Cubic Cu2NiPb from first principles

Cu2NiPb was modelled from Cu2NiSn (Fm-3m; itself made from Cu3Sn by substitution) by replacing Sn by Pb.

We optimised the atoms and lattice with plane-wave PBEsol in GPAW, keeping the symmetry. For comparison we relaxed it with the machine-learned potential SevenNet-l3i5, r2SCAN+rVV10 (our DFT code) and optB88-vdW (VASP).

Computing times, on virtual CPUs of a shared Intel Xeon (Granite Rapids) server
Method | k-points | One run
PBEsol (GPAW) | 10×10×10 | 2 min on 1 CPU
optB88-vdW (VASP) | 10×10×10 | not given
r2SCAN+rVV10 (our DFT code) | 10×10×10 | not given
SevenNet-l3i5 | n/a | under 1 s on 1 CPU
One run is the wall time to compute the 4-atom cell from scratch, at fixed geometry with those k-points, plus any analysis of its bands, orbitals and charges, which differs between methods.

A machine-learned potential finds that this structure, once disturbed, distorts and gains at least 131 meV per atom. The density of states is a broadened average over interpolated bands, and can be 20% or more from the value at the Fermi level itself. The properties listed below are for a state with no moment on Ni. The Fermi velocity is from interpolated bands, which at times puts it 10 to 20% too low.

Property | PBEsol | SevenNet-l3i5 | r2SCAN+rVV10 | optB88-vdW
Formation energy (eV/atom) | 0.262 | 0.265 | 0.303 | 0.289
Volume per atom (Å³) | 14.25 | 14.97 | 14.22 | 15.16
Density of states at E_F (states/eV per atom) | 0.46 | n/a | 0.44 | 0.47
Highest phonon at Γ (cm⁻¹) | n/a | 136 | 178 | n/a
Mean Fermi velocity (10⁵ m/s) | 6.7 | n/a | 7.0 | 6.4

It has no band gap in PBEsol.

At 0 K, PBEsol in our DFT code finds it unstable against strain, though local-orbital PBEsol in the program SIESTA finds no imaginary vibration at the zone centre. In PBEsol it is unstable against its elements.

{"space_group": "Fm-3m (No. 225)", "abc_angstrom": [6.109, 6.109, 6.109], "angles": [90, 90, 90], "sites": [["Ni", "4b", 0, 0, 0.5], ["Cu", "8c", 0.25, 0.25, 0.25], ["Pb", "4a", 0, 0, 0]]}